Relaxed structures: GeSi7

One point defect at a time was put into GeSi7: Si vacancy (site 7 of 14); Ge vacancy (site 1 of 2); Si-on-Ge antisite (site 1 of 2). The perfect cell has 48 atoms. Its lattice was held, and the atoms relaxed.

A neutral Ge vacancy (site 1 of 2) in GeSi7 (R3m), 48-atom cell, relaxed in r2SCAN:
47
Lattice="-5.8022 -3.3499 0 0 -6.6998 0 1.9341 1.1166 25.2444" pbc="T T T"
Si -4.011 -9.005 1.676
Si -2.117 -5.683 1.685
Si -0.139 -2.313 1.676
Si -0.159 -6.764 2.433
Si -2.074 -3.447 2.433
Si -4.064 -6.807 2.558
Si -0.238 -6.792 4.793
Si -2.138 -3.501 4.793
Si -4.16 -6.863 4.999
Si -4.1 -4.55 5.553
Si -2.127 -1.268 5.553
Si -0.367 -4.673 5.86
Ge -3.807 -4.299 7.916
Ge -1.763 -1.139 7.916
Si -1.548 -5.354 8.261
Si -3.911 -8.605 8.708
Si 0.258 -2.426 8.708
Si -1.673 -5.427 10.786
Si -3.701 -8.804 11.027
Si 0.19 -2.145 11.027
Si -3.627 -6.555 11.736
Si 0.161 -6.581 11.753
Si -1.755 -3.262 11.753
Si -3.724 -6.611 14.123
Si 0.093 -6.632 14.132
Si -1.833 -3.295 14.132
Si -3.773 -4.397 14.937
Si 0.115 -4.394 14.905
Si -1.831 -1.061 14.937
Si -3.826 -4.431 17.313
Si 0.052 -4.431 17.294
Si -1.887 -1.089 17.313
Si -3.832 -8.903 18.108
Si -1.894 -5.554 18.099
Si 0.039 -2.208 18.108
Si -3.887 -8.935 20.487
Si -1.951 -5.587 20.485
Si -0.016 -2.24 20.487
Si -3.895 -6.71 21.287
Si -0.024 -6.711 21.276
Si -1.96 -3.357 21.276
Ge -3.961 -6.748 23.718
Ge -0.083 -6.747 23.7
Ge -2.021 -3.39 23.7
Si -2.024 -7.86 24.548
Si 1.847 -1.164 24.548
Si -0.112 -4.526 24.553

A neutral Ge vacancy (site 1 of 2) in GeSi7 (R3m), 48-atom cell, relaxed in PBEsol:
47
Lattice="-5.7921 -3.3441 0 0 -6.6882 0 1.9307 1.1147 25.1937" pbc="T T T"
Si -3.988 -8.981 1.691
Si -2.104 -5.668 1.699
Si -0.123 -2.299 1.691
Si -0.144 -6.739 2.448
Si -2.052 -3.435 2.448
Si -4.044 -6.788 2.577
Si -0.22 -6.763 4.809
Si -2.11 -3.489 4.809
Si -4.137 -6.842 5.011
Si -4.075 -4.534 5.563
Si -2.108 -1.254 5.563
Si -0.334 -4.646 5.894
Ge -3.802 -4.284 7.934
Ge -1.754 -1.142 7.934
Si -1.501 -5.32 8.25
Si -3.992 -8.535 8.648
Si 0.261 -2.525 8.648
Si -1.685 -5.426 10.752
Si -3.717 -8.791 10.971
Si 0.177 -2.159 10.971
Si -3.633 -6.55 11.695
Si 0.148 -6.585 11.704
Si -1.772 -3.259 11.704
Si -3.731 -6.607 14.08
Si 0.078 -6.633 14.083
Si -1.849 -3.296 14.083
Si -3.782 -4.396 14.895
Si 0.1 -4.395 14.852
Si -1.842 -1.069 14.895
Si 0.043 -4.428 17.242
Si -3.827 -4.427 17.269
Si -1.891 -1.093 17.269
Si -3.833 -8.89 18.064
Si -1.896 -5.548 18.053
Si 0.034 -2.21 18.064
Si -3.881 -8.919 20.441
Si -1.948 -5.578 20.439
Si -0.016 -2.238 20.441
Si -3.887 -6.697 21.247
Si -0.023 -6.699 21.232
Si -1.956 -3.351 21.232
Ge -3.946 -6.732 23.68
Ge -2.01 -3.379 23.656
Ge -0.074 -0.043 23.656
Si -2.009 -7.841 24.513
Si -0.105 -4.514 24.517
Si 1.853 -1.155 24.513

A neutral Si-on-Ge antisite (site 1 of 2) in GeSi7 (R3m), 48-atom cell, relaxed in r2SCAN:
48
Lattice="-5.8022 -3.3499 0 0 -6.6998 0 1.9341 1.1166 25.2444" pbc="T T T"
Si -1.935 -5.584 1.594
Si -3.867 -2.234 1.594
Si 0 -2.232 1.594
Si -3.871 -6.701 2.374
Si 0 -6.697 2.374
Si -1.932 -3.351 2.374
Si -3.871 -6.702 4.734
Si 0 -6.696 4.734
Si -1.931 -3.352 4.734
Si -3.868 -4.467 5.5
Si 0 -4.467 5.532
Si -1.934 -1.117 5.5
Ge -3.868 -4.467 7.899
Si 0 -4.467 7.9
Ge -1.934 -1.117 7.899
Si -3.894 -8.918 8.71
Si -1.908 -5.568 8.71
Si 0 -2.263 8.71
Si -3.872 -8.931 11.064
Si -1.93 -5.581 11.064
Si 0 -2.238 11.064
Si -3.866 -6.699 11.844
Si -1.936 -3.349 11.844
Si 0 -0.002 11.844
Si -3.867 -6.699 14.203
Si -1.936 -3.349 14.203
Si 0 -0.002 14.203
Si -3.868 -4.466 14.984
Si 0 -4.467 14.98
Si -1.934 -1.117 14.984
Si -3.868 -4.466 17.343
Si 0 -4.467 17.34
Si -1.934 -1.117 17.343
Si -1.934 -5.583 18.122
Si -3.868 -2.233 18.122
Si 0 -2.234 18.122
Si -1.934 -5.583 20.482
Si -3.868 -2.233 20.482
Si 0 -2.234 20.482
Si -3.868 -6.7 21.259
Si -1.934 -3.35 21.258
Si 0 0 21.258
Ge -3.868 -6.7 23.663
Ge -1.934 -3.35 23.661
Ge 0 0 23.661
Si -3.868 -4.466 24.486
Si -0.001 -4.467 24.486
Si -1.933 -1.117 24.486

A neutral Si-on-Ge antisite (site 1 of 2) in GeSi7 (R3m), 48-atom cell, relaxed in PBEsol:
48
Lattice="-5.7921 -3.3441 0 0 -6.6882 0 1.9307 1.1147 25.1937" pbc="T T T"
Si -1.932 -5.574 1.592
Si -3.86 -2.23 1.593
Si 0 -2.227 1.593
Si -3.864 -6.69 2.369
Si 0 -6.685 2.369
Si -1.928 -3.346 2.369
Si -3.865 -6.69 4.724
Si 0 -6.684 4.724
Si -1.927 -3.346 4.724
Si -3.861 -4.459 5.487
Si 0 -4.459 5.522
Si -1.931 -1.115 5.487
Ge -3.861 -4.459 7.884
Si 0 -4.459 7.885
Ge -1.931 -1.115 7.884
Si -3.888 -8.902 8.694
Si -1.904 -5.558 8.694
Si 0 -2.261 8.694
Si -3.865 -8.915 11.044
Si -1.927 -5.571 11.044
Si 0 -2.234 11.044
Si -3.859 -6.687 11.821
Si -1.933 -3.343 11.821
Si 0 -0.003 11.821
Si -3.86 -6.687 14.175
Si -1.933 -3.343 14.175
Si 0 -0.002 14.175
Si 0 -4.459 14.949
Si -3.861 -4.459 14.954
Si -1.931 -1.115 14.954
Si -3.861 -4.459 17.307
Si 0 -4.459 17.304
Si -1.931 -1.115 17.307
Si -3.862 -8.917 18.084
Si -1.93 -5.573 18.084
Si 0 -2.23 18.084
Si -3.862 -8.917 20.439
Si -1.931 -5.573 20.439
Si 0 -2.23 20.439
Si -3.861 -6.688 21.213
Si -1.931 -3.344 21.211
Si 0 0 21.211
Ge -3.861 -6.688 23.615
Ge -1.931 -3.344 23.612
Ge 0 0 23.612
Si -3.861 -4.458 24.439
Si -0.001 -4.459 24.438
Si -1.93 -1.115 24.439
